Crystal record: TaW7 (Im-3m)

TaW7 was derived from W (Im-3m) by replacing 12.5% of the W by Ta in an ordered pattern.

Structure relaxed by PBEsol in the program Quantum ESPRESSO. Relaxed separately: the machine-learned potential PET-OMAD-S.

Computing times, on virtual CPUs of a shared server
Method | k-points | One run
PBEsol (Quantum ESPRESSO) | 8×8×8 | 3.8 min on 2 CPUs
PET-OMAD-S | n/a | under 1 s on 1 CPU
One run is the wall time to compute the 8-atom cell from scratch, at fixed geometry with those k-points, plus any analysis of its bands, orbitals and charges, which differs between methods.

The thermal expansion is from quasi-harmonic theory to first order, for the perfect crystal. Against 85 measured crystals, PBEsol's mean coefficient was typically 8% off in insulators and 12% in metals, mostly too low, and one time in ten a quarter off or more. The phonons were computed in supercells, with k-meshes of their own and a smearing of 0.3 eV. The learned potential's expansion is only a rough guide: typically 10% off PBEsol's, and at times a third or more. A metal's electrons add a small part, which the learned potential leaves out. The heat capacity is that of harmonic phonons and any free electrons at the static lattice, with the work of expansion. Against 97 measured crystals, PBEsol's heat capacity was typically 1.5% off, and one time in ten 5% or more.

data_TaW7
_symmetry_space_group_name_H-M 'Im-3m'
_symmetry_Int_Tables_number 229
_cell_length_a 6.331
_cell_length_b 6.331
_cell_length_c 6.331
_cell_angle_alpha 90
_cell_angle_beta 90
_cell_angle_gamma 90
loop_
_atom_site_label
_atom_site_fract_x
_atom_site_fract_y
_atom_site_fract_z
Ta1 0 0 0
W1 0.25 0.25 0.25
W2 0 0 0.5

Property | PBEsol | PET-OMAD-S
Formation energy (eV/atom) | −0.055 | n/a
Volume per atom (Å³) | 15.86 | 15.90
Mean linear thermal expansion coefficient at 300 K (10⁻⁶/K) | 4.40 | 5.13
Heat capacity at constant pressure at 300 K (J/(K·mol of atoms)) | 24.1 | 24.0

It has no band gap in PBEsol, and the states at the Fermi level are mainly W d.

At 0 K, PBEsol finds no imaginary vibration at the zone centre.